Tetragonal MnNi3Al2Zn2 from first principles

MnNi3Al2Zn2 was built from MnNi3Al4 (P4/mmm; itself made from NiAl by substitution) by making a 4 + 4 superlattice of Al and Zn (001) planes.

How was it computed?
The geometry is from PBEsol (VASP, 500 eV cutoff) under symmetry constraints. Values from the machine-learned potential MACE-MPA-0 follow a separate relaxation.

Computing times, on virtual CPUs of a shared server
Method | k-points | One run
PBEsol (VASP) | 12×12×2 | 7.8 min on 16 CPUs
MACE-MPA-0 | n/a | under 1 s on 1 CPU
One run is the wall time to compute the 16-atom cell from scratch, at fixed geometry with those k-points, plus any analysis of its bands, orbitals and charges, which differs between methods.

The density of states is a broadened average over interpolated bands, and can be 20% or more from the value at the Fermi level itself. The formation energy's elemental references include antiferromagnetic fcc Mn. Bulk MnNi3Al2Zn2 (4 + 4 superlattice) was computed with parallel spins. At its relaxed geometry under PBEsol, one antiparallel start ends within 15 meV per magnetic atom, so the true order is left open.

Where are the atoms?
The crystal is tetragonal (P4/mmm). Its primitive cell in POSCAR format:
MnNi3Al2Zn2
1.0
2.7893 0 0
0 2.7893 0
0 0 24.4706
Zn Al Mn Ni
4 4 2 6
Direct
0.5 0.5 0.3107
0.5 0.5 0.6893
0.5 0.5 0.5679
0.5 0.5 0.4321
0.5 0.5 0.8109
0.5 0.5 0.1891
0.5 0.5 0.067
0.5 0.5 0.933
0 0 0
0 0 0.5
0 0 0.3712
0 0 0.8722
0 0 0.2483
0 0 0.7517
0 0 0.1278
0 0 0.6288

What does the calculation predict?
Formation energy (eV/atom): PBEsol gives −0.372, MACE-MPA-0 gives −0.373
Spin moment per atom (μB): PBEsol gives 0.29
Volume per atom (Å³): PBEsol gives 11.90, MACE-MPA-0 gives 12.36
Bulk modulus (GPa): MACE-MPA-0 gives 128
Density of states within 0.4 eV of E_F (states/eV per atom): PBEsol gives 0.51

It has no band gap in PBEsol, and the states at the Fermi level are mainly Ni d and Mn d.

What is known of its stability?
At 0 K, MACE-MPA-0 finds no imaginary vibration in a supercell of 64 atoms.